Relaxed structures: C10H6Te2

Biaxial strain was applied to C10H6Te2 in the (001) plane. Positive strain is tensile. The atoms and the rest of the lattice relaxed, so that the only stress is the imposed one.

C10H6Te2 (P-1), -1.2% biaxial strain in the (001) plane, relaxed in HSE06+D3 (VASP):
{"group": "P-1", "cell": {"a": 5.742, "b": 8.04, "c": 10.44, "alpha": 99.07, "beta": 102.08, "gamma": 90.9}, "sites": [["C", "2i", 0.0981, 0.004, 0.1334], ["C", "2i", 0.1177, 0.8476, 0.6741], ["C", "2i", 0.1229, 0.9224, 0.9055], ["C", "2i", 0.2195, 0.9275, 0.0407], ["C", "2i", 0.2323, 0.8453, 0.8002], ["C", "2i", 0.2561, 0.4682, 0.206], ["C", "2i", 0.2806, 0.4054, 0.9662], ["C", "2i", 0.3648, 0.5455, 0.3283], ["C", "2i", 0.3717, 0.4803, 0.0978], ["C", "2i", 0.4072, 0.4255, 0.8702], ["H", "2i", 0.0862, 0.3985, 0.1885], ["H", "2i", 0.1125, 0.3324, 0.9417], ["H", "2i", 0.1816, 0.7946, 0.5869], ["H", "2i", 0.2956, 0.5459, 0.417], ["H", "2i", 0.3881, 0.871, 0.0705], ["H", "2i", 0.4019, 0.7872, 0.823], ["Te", "2i", 0.1988, 0.0307, 0.3391], ["Te", "2i", 0.3149, 0.3316, 0.6681]]}

C10H6Te2 (P-1), -1.2% biaxial strain in the (001) plane, relaxed in rVV10 (our DFT code):
{"group": "P-1", "cell": {"a": 5.631, "b": 7.849, "c": 10.45, "alpha": 98.85, "beta": 102.72, "gamma": 90.6}, "sites": [["C", "2i", 0.1038, 0.0014, 0.1341], ["C", "2i", 0.1186, 0.8501, 0.6705], ["C", "2i", 0.1259, 0.9233, 0.9039], ["C", "2i", 0.228, 0.926, 0.0403], ["C", "2i", 0.2378, 0.8472, 0.798], ["C", "2i", 0.2544, 0.4643, 0.2073], ["C", "2i", 0.2725, 0.4052, 0.9654], ["C", "2i", 0.3685, 0.5395, 0.3318], ["C", "2i", 0.3706, 0.4787, 0.0989], ["C", "2i", 0.4, 0.4269, 0.8688], ["H", "2i", 0.0782, 0.3947, 0.1884], ["H", "2i", 0.0984, 0.3319, 0.9404], ["H", "2i", 0.1846, 0.7982, 0.5827], ["H", "2i", 0.2987, 0.5388, 0.4209], ["H", "2i", 0.4029, 0.8683, 0.0697], ["H", "2i", 0.4142, 0.7892, 0.8212], ["Te", "2i", 0.2136, 0.0252, 0.344], ["Te", "2i", 0.2959, 0.3352, 0.6619]]}

C10H6Te2 (P-1), -1.2% biaxial strain in the (001) plane, relaxed in r2SCAN+D3(BJ) (our DFT code):
{"group": "P-1", "cell": {"a": 5.646, "b": 7.855, "c": 10.389, "alpha": 98.39, "beta": 102.46, "gamma": 90.82}, "sites": [["C", "2i", 0.1037, 0.0042, 0.1342], ["C", "2i", 0.1161, 0.848, 0.6719], ["C", "2i", 0.1252, 0.923, 0.9047], ["C", "2i", 0.2271, 0.9285, 0.0409], ["C", "2i", 0.2359, 0.8468, 0.7991], ["C", "2i", 0.2548, 0.4674, 0.2077], ["C", "2i", 0.2737, 0.4066, 0.9664], ["C", "2i", 0.3689, 0.5432, 0.3311], ["C", "2i", 0.3706, 0.4801, 0.0989], ["C", "2i", 0.4012, 0.427, 0.8695], ["H", "2i", 0.0803, 0.3986, 0.1903], ["H", "2i", 0.1007, 0.3345, 0.9422], ["H", "2i", 0.1809, 0.7959, 0.5845], ["H", "2i", 0.2998, 0.5433, 0.4203], ["H", "2i", 0.4012, 0.8729, 0.0708], ["H", "2i", 0.4109, 0.7899, 0.8222], ["Te", "2i", 0.2113, 0.0314, 0.342], ["Te", "2i", 0.3008, 0.3352, 0.6655]]}

C10H6Te2 (P-1), -2.4% biaxial strain in the (001) plane, relaxed in HSE06+D3 (VASP):
{"group": "P-1", "cell": {"a": 5.672, "b": 7.945, "c": 10.49, "alpha": 100.09, "beta": 101.71, "gamma": 90.91}, "sites": [["C", "2i", 0.0998, 0.0037, 0.1324], ["C", "2i", 0.1185, 0.8485, 0.6727], ["C", "2i", 0.1242, 0.9227, 0.9041], ["C", "2i", 0.2224, 0.9273, 0.0382], ["C", "2i", 0.235, 0.846, 0.7975], ["C", "2i", 0.2551, 0.4669, 0.2059], ["C", "2i", 0.2767, 0.4057, 0.9658], ["C", "2i", 0.3674, 0.5429, 0.3286], ["C", "2i", 0.3712, 0.4797, 0.0978], ["C", "2i", 0.4037, 0.4264, 0.8698], ["H", "2i", 0.082, 0.3977, 0.1881], ["H", "2i", 0.1052, 0.3333, 0.9412], ["H", "2i", 0.1836, 0.7964, 0.5848], ["H", "2i", 0.2982, 0.5425, 0.4173], ["H", "2i", 0.3934, 0.8708, 0.0662], ["H", "2i", 0.4071, 0.7882, 0.8184], ["Te", "2i", 0.2022, 0.0301, 0.3371], ["Te", "2i", 0.3075, 0.3341, 0.6672]]}

C10H6Te2 (P-1), -2.4% biaxial strain in the (001) plane, relaxed in rVV10 (our DFT code):
{"group": "P-1", "cell": {"a": 5.563, "b": 7.754, "c": 10.469, "alpha": 99.44, "beta": 102.06, "gamma": 90.61}, "sites": [["C", "2i", 0.1035, 0.0006, 0.1334], ["C", "2i", 0.1237, 0.8502, 0.6697], ["C", "2i", 0.1284, 0.9232, 0.9031], ["C", "2i", 0.2301, 0.9252, 0.0386], ["C", "2i", 0.2429, 0.8471, 0.7964], ["C", "2i", 0.25, 0.4627, 0.2072], ["C", "2i", 0.2697, 0.4047, 0.9653], ["C", "2i", 0.3652, 0.5372, 0.3318], ["C", "2i", 0.3685, 0.4779, 0.0988], ["C", "2i", 0.3992, 0.4272, 0.8687], ["H", "2i", 0.0714, 0.3931, 0.1881], ["H", "2i", 0.0935, 0.331, 0.9404], ["H", "2i", 0.1917, 0.7981, 0.5817], ["H", "2i", 0.2932, 0.536, 0.4206], ["H", "2i", 0.4066, 0.8668, 0.0666], ["H", "2i", 0.4211, 0.7887, 0.8185], ["Te", "2i", 0.2122, 0.0243, 0.3425], ["Te", "2i", 0.2951, 0.3363, 0.6617]]}

C10H6Te2 (P-1), -2.4% biaxial strain in the (001) plane, relaxed in r2SCAN+D3(BJ) (our DFT code):
{"group": "P-1", "cell": {"a": 5.578, "b": 7.761, "c": 10.429, "alpha": 99.18, "beta": 102.08, "gamma": 90.82}, "sites": [["C", "2i", 0.1036, 0.0029, 0.1334], ["C", "2i", 0.1203, 0.8491, 0.6715], ["C", "2i", 0.1273, 0.9231, 0.904], ["C", "2i", 0.2291, 0.9272, 0.0393], ["C", "2i", 0.2403, 0.847, 0.7978], ["C", "2i", 0.2517, 0.4646, 0.2068], ["C", "2i", 0.2707, 0.4059, 0.9657], ["C", "2i", 0.3677, 0.5394, 0.3306], ["C", "2i", 0.369, 0.4788, 0.0985], ["C", "2i", 0.3995, 0.4276, 0.8692], ["H", "2i", 0.0747, 0.3953, 0.1886], ["H", "2i", 0.0954, 0.3334, 0.941], ["H", "2i", 0.187, 0.7969, 0.5838], ["H", "2i", 0.2972, 0.5384, 0.4194], ["H", "2i", 0.4044, 0.8703, 0.0679], ["H", "2i", 0.4168, 0.7893, 0.8198], ["Te", "2i", 0.2104, 0.0289, 0.3404], ["Te", "2i", 0.2979, 0.3372, 0.6648]]}

C10H6Te2 (P-1), -3.6% biaxial strain in the (001) plane, relaxed in HSE06+D3 (VASP):
{"group": "P-1", "cell": {"a": 5.603, "b": 7.851, "c": 10.538, "alpha": 100.94, "beta": 101.3, "gamma": 90.91}, "sites": [["C", "2i", 0.1002, 0.0028, 0.1315], ["C", "2i", 0.1214, 0.8484, 0.6722], ["C", "2i", 0.1259, 0.9222, 0.9032], ["C", "2i", 0.2243, 0.9261, 0.0364], ["C", "2i", 0.2383, 0.8451, 0.796], ["C", "2i", 0.2527, 0.4649, 0.2053], ["C", "2i", 0.2735, 0.4049, 0.9655], ["C", "2i", 0.367, 0.5409, 0.3281], ["C", "2i", 0.3699, 0.4788, 0.0975], ["C", "2i", 0.4018, 0.4262, 0.8697], ["H", "2i", 0.0771, 0.3952, 0.1872], ["H", "2i", 0.0998, 0.3318, 0.9408], ["H", "2i", 0.1878, 0.796, 0.584], ["H", "2i", 0.2966, 0.5397, 0.4164], ["H", "2i", 0.3966, 0.8681, 0.0627], ["H", "2i", 0.4119, 0.7863, 0.8155], ["Te", "2i", 0.2026, 0.0285, 0.3351], ["Te", "2i", 0.3039, 0.3341, 0.6671]]}

C10H6Te2 (P-1), -3.6% biaxial strain in the (001) plane, relaxed in rVV10 (our DFT code):
{"group": "P-1", "cell": {"a": 5.494, "b": 7.662, "c": 10.511, "alpha": 100.3, "beta": 101.56, "gamma": 90.61}, "sites": [["C", "2i", 0.1043, 0.9997, 0.1324], ["C", "2i", 0.1261, 0.8506, 0.6688], ["C", "2i", 0.1299, 0.9232, 0.9019], ["C", "2i", 0.2322, 0.924, 0.0364], ["C", "2i", 0.2462, 0.847, 0.7943], ["C", "2i", 0.2472, 0.4606, 0.2066], ["C", "2i", 0.2664, 0.4044, 0.965], ["C", "2i", 0.3646, 0.534, 0.3313], ["C", "2i", 0.3671, 0.4769, 0.0986], ["C", "2i", 0.3972, 0.4277, 0.8685], ["H", "2i", 0.0659, 0.391, 0.1871], ["H", "2i", 0.0875, 0.3306, 0.9399], ["H", "2i", 0.1955, 0.7987, 0.5803], ["H", "2i", 0.2915, 0.5318, 0.4199], ["H", "2i", 0.4102, 0.8645, 0.0625], ["H", "2i", 0.4262, 0.788, 0.8148], ["Te", "2i", 0.2134, 0.0227, 0.3404], ["Te", "2i", 0.2915, 0.3381, 0.6614]]}

C10H6Te2 (P-1), -3.6% biaxial strain in the (001) plane, relaxed in r2SCAN+D3(BJ) (our DFT code):
{"group": "P-1", "cell": {"a": 5.509, "b": 7.667, "c": 10.464, "alpha": 99.92, "beta": 101.66, "gamma": 90.83}, "sites": [["C", "2i", 0.1039, 0.0019, 0.1326], ["C", "2i", 0.1236, 0.8494, 0.6709], ["C", "2i", 0.1293, 0.9232, 0.9031], ["C", "2i", 0.231, 0.926, 0.0376], ["C", "2i", 0.2441, 0.8467, 0.7963], ["C", "2i", 0.2488, 0.4627, 0.2063], ["C", "2i", 0.2674, 0.4055, 0.9653], ["C", "2i", 0.3666, 0.5368, 0.3302], ["C", "2i", 0.3675, 0.478, 0.0983], ["C", "2i", 0.3977, 0.4279, 0.869], ["H", "2i", 0.0692, 0.3933, 0.1878], ["H", "2i", 0.0896, 0.3326, 0.9406], ["H", "2i", 0.1916, 0.797, 0.5828], ["H", "2i", 0.2949, 0.5349, 0.4188], ["H", "2i", 0.4079, 0.868, 0.0646], ["H", "2i", 0.4222, 0.7881, 0.817], ["Te", "2i", 0.2104, 0.0271, 0.3388], ["Te", "2i", 0.2947, 0.3383, 0.6644]]}

C10H6Te2 (P-1), -3.6% biaxial strain in the (001) plane, other dimensions held, relaxed in HSE06+D3 (VASP):
{"group": "P-1", "cell": {"a": 5.603, "b": 7.844, "c": 10.36, "alpha": 97.44, "beta": 102.08, "gamma": 90.9}, "sites": [["C", "2i", 0.1012, 0.0038, 0.1344], ["C", "2i", 0.122, 0.8468, 0.6748], ["C", "2i", 0.127, 0.9224, 0.9062], ["C", "2i", 0.2265, 0.9274, 0.0422], ["C", "2i", 0.2402, 0.845, 0.8017], ["C", "2i", 0.2501, 0.4677, 0.2079], ["C", "2i", 0.2754, 0.4046, 0.9678], ["C", "2i", 0.3611, 0.5453, 0.3296], ["C", "2i", 0.3686, 0.4803, 0.0988], ["C", "2i", 0.4049, 0.4247, 0.8707], ["H", "2i", 0.0761, 0.3973, 0.1915], ["H", "2i", 0.1034, 0.3306, 0.9449], ["H", "2i", 0.1886, 0.7936, 0.5882], ["H", "2i", 0.2898, 0.5452, 0.4188], ["H", "2i", 0.4005, 0.8707, 0.0732], ["H", "2i", 0.4152, 0.7869, 0.8259], ["Te", "2i", 0.2043, 0.0304, 0.3411], ["Te", "2i", 0.3108, 0.3305, 0.6689]]}

C10H6Te2 (P-1), -3.6% biaxial strain in the (001) plane, other dimensions held, relaxed in rVV10 (our DFT code):
{"group": "P-1", "cell": {"a": 5.495, "b": 7.658, "c": 10.346, "alpha": 97.35, "beta": 102.45, "gamma": 90.61}, "sites": [["C", "2i", 0.1069, 0.0011, 0.1352], ["C", "2i", 0.1218, 0.8484, 0.6697], ["C", "2i", 0.1296, 0.9231, 0.9039], ["C", "2i", 0.2346, 0.9256, 0.0412], ["C", "2i", 0.2449, 0.8465, 0.7981], ["C", "2i", 0.2477, 0.4637, 0.2098], ["C", "2i", 0.2672, 0.4045, 0.9671], ["C", "2i", 0.3642, 0.5386, 0.334], ["C", "2i", 0.3673, 0.4786, 0.1002], ["C", "2i", 0.3978, 0.4266, 0.869], ["H", "2i", 0.0673, 0.3939, 0.1921], ["H", "2i", 0.0893, 0.3305, 0.9437], ["H", "2i", 0.1902, 0.7961, 0.582], ["H", "2i", 0.2918, 0.5375, 0.4238], ["H", "2i", 0.4147, 0.8675, 0.0712], ["H", "2i", 0.4266, 0.7885, 0.8221], ["Te", "2i", 0.2195, 0.0253, 0.3463], ["Te", "2i", 0.2917, 0.3359, 0.6618]]}

C10H6Te2 (P-1), -3.6% biaxial strain in the (001) plane, other dimensions held, relaxed in r2SCAN+D3(BJ) (our DFT code):
{"group": "P-1", "cell": {"a": 5.509, "b": 7.664, "c": 10.297, "alpha": 96.85, "beta": 102.39, "gamma": 90.83}, "sites": [["C", "2i", 0.1065, 0.0039, 0.1353], ["C", "2i", 0.1205, 0.8471, 0.672], ["C", "2i", 0.1292, 0.9228, 0.9052], ["C", "2i", 0.2338, 0.928, 0.0424], ["C", "2i", 0.2437, 0.8463, 0.8002], ["C", "2i", 0.2488, 0.4669, 0.2099], ["C", "2i", 0.2684, 0.4056, 0.968], ["C", "2i", 0.3656, 0.5428, 0.3329], ["C", "2i", 0.3675, 0.4801, 0.1001], ["C", "2i", 0.3987, 0.4262, 0.8698], ["H", "2i", 0.0701, 0.3976, 0.1935], ["H", "2i", 0.0916, 0.3326, 0.9454], ["H", "2i", 0.1882, 0.7946, 0.5849], ["H", "2i", 0.2944, 0.5426, 0.4228], ["H", "2i", 0.4129, 0.872, 0.0732], ["H", "2i", 0.4241, 0.7894, 0.8244], ["Te", "2i", 0.2165, 0.0311, 0.3443], ["Te", "2i", 0.296, 0.3347, 0.6657]]}
